Relaxed structures: GaAl2P2As

In GaAl2P2As, every Ga atom was replaced by B or In. Each began in the structure of GaAl2P2As, and the atoms and the lattice relaxed within its symmetry.

InAl2P2As (Imm2), held on the lattice of GaAl2P2As, relaxed in PBEsol (VASP):
{"group": "Imm2", "cell": {"a": 3.916, "b": 3.917, "c": 16.557}, "sites": [["Al", "2a", 0, 0, 0.3415], ["Al", "2a", 0, 0, 0.996], ["As", "2b", 0, 0.5, 0.7594], ["In", "2a", 0, 0, 0.6625], ["P", "2b", 0, 0.5, 0.0717], ["P", "2b", 0, 0.5, 0.4188]]}
